Crystal record: NaLiAgF6 (P-31c)

This crystal was built from NaLiCuF6 (P312) by rearranging the Li and Cu atoms into a pattern of space group P-31c, then replacing Cu by Ag.

r2SCAN: meta-GGA DFT (VASP), gave the structure
PBEsol: plane-wave DFT (Quantum ESPRESSO), relaxed for itself
SevenNet-l3i5: machine-learned potential, relaxed for itself

Computing times, on virtual CPUs of a shared AMD EPYC server
Method | k-points | One run
r2SCAN (VASP) | 7×7×3 | not given
PBEsol (Quantum ESPRESSO) | 7×7×3 | 1.9 min on 6 CPUs
OFR2 (VASP) | 7×7×3 | not given
SevenNet-l3i5 | n/a | under 1 s on 1 CPU
One run is the wall time to compute the 18-atom cell from scratch, at fixed geometry with those k-points, plus any analysis of its bands, orbitals and charges, which differs between methods.

The density of states is a broadened average over interpolated bands, and can be 20% or more from the value at the Fermi level itself. A review of the runs doubts the density of states, as the average over energy may be far from the value at the Fermi level itself, and can even change the other way.

data_NaLiAgF6
_symmetry_space_group_name_H-M 'P-31c'
_symmetry_Int_Tables_number 163
_cell_length_a 5.176
_cell_length_b 5.176
_cell_length_c 9.744
_cell_angle_alpha 90
_cell_angle_beta 90
_cell_angle_gamma 120
loop_
_atom_site_label
_atom_site_fract_x
_atom_site_fract_y
_atom_site_fract_z
Li1 0.3333 0.6667 0.25
Ag1 0.6667 0.3333 0.25
F1 0.3577 0.0023 0.3617
Na1 0 0 0

Formation energy (eV/atom): r2SCAN gives −1.942, PBEsol gives −1.762, SevenNet-l3i5 gives −1.825
Volume per atom (Å³): r2SCAN gives 12.56, PBEsol gives 13.13, SevenNet-l3i5 gives 13.77
Bulk modulus (GPa): SevenNet-l3i5 gives 28
Density of states within 0.4 eV of E_F (states/eV per atom): r2SCAN gives 0.61, PBEsol gives 0.61

It has no band gap in r2SCAN, and the states at the Fermi level are mainly F p and Ag d. The hybrid HSE06 in the program VASP has no result, as it failed a test of convergence.

At 0 K, SevenNet-l3i5 finds no imaginary vibration in a supercell of 72 atoms.